Relaxed structures: SrTiO3

In SrTiO3 at 20 GPa, every Ti atom was replaced by Sn or Hf. Each began in the structure of SrTiO3, and the atoms and the lattice relaxed at 20 GPa within its symmetry.

SrTiO3 (Pm-3m), at 20 GPa, relaxed in optB88-vdW (CP2K):
{"group": "Pm-3m", "cell": {"a": 3.811}, "sites": [["O", "3c", 0, 0.5, 0.5], ["Sr", "1a", 0, 0, 0], ["Ti", "1b", 0.5, 0.5, 0.5]]}

SrSnO3 (Pm-3m), at 20 GPa, relaxed in PBEsol (VASP):
{"group": "Pm-3m", "cell": {"a": 3.93}, "sites": [["O", "3c", 0, 0.5, 0.5], ["Sn", "1b", 0.5, 0.5, 0.5], ["Sr", "1a", 0, 0, 0]]}

SrSnO3 (Pm-3m), at 20 GPa, relaxed in LDA (Quantum ESPRESSO):
{"group": "Pm-3m", "cell": {"a": 3.897}, "sites": [["O", "3c", 0, 0.5, 0.5], ["Sn", "1b", 0.5, 0.5, 0.5], ["Sr", "1a", 0, 0, 0]]}

SrSnO3 (Pm-3m), at 20 GPa, relaxed in optB88-vdW (CP2K):
{"group": "Pm-3m", "cell": {"a": 3.956}, "sites": [["O", "3c", 0, 0.5, 0.5], ["Sn", "1b", 0.5, 0.5, 0.5], ["Sr", "1a", 0, 0, 0]]}

SrHfO3 (Pm-3m), at 20 GPa, relaxed in PBEsol (VASP):
{"group": "Pm-3m", "cell": {"a": 3.971}, "sites": [["Hf", "1b", 0.5, 0.5, 0.5], ["O", "3c", 0, 0.5, 0.5], ["Sr", "1a", 0, 0, 0]]}

SrHfO3 (Pm-3m), at 20 GPa, relaxed in LDA (Quantum ESPRESSO):
{"group": "Pm-3m", "cell": {"a": 3.931}, "sites": [["Hf", "1b", 0.5, 0.5, 0.5], ["O", "3c", 0, 0.5, 0.5], ["Sr", "1a", 0, 0, 0]]}

SrHfO3 (Pm-3m), at 20 GPa, relaxed in rSCAN (GPAW):
{"group": "Pm-3m", "cell": {"a": 3.995}, "sites": [["Hf", "1b", 0.5, 0.5, 0.5], ["O", "3c", 0, 0.5, 0.5], ["Sr", "1a", 0, 0, 0]]}

SrHfO3 (Pm-3m), at 20 GPa, relaxed in optB88-vdW (CP2K):
{"group": "Pm-3m", "cell": {"a": 3.98}, "sites": [["Hf", "1b", 0.5, 0.5, 0.5], ["O", "3c", 0, 0.5, 0.5], ["Sr", "1a", 0, 0, 0]]}
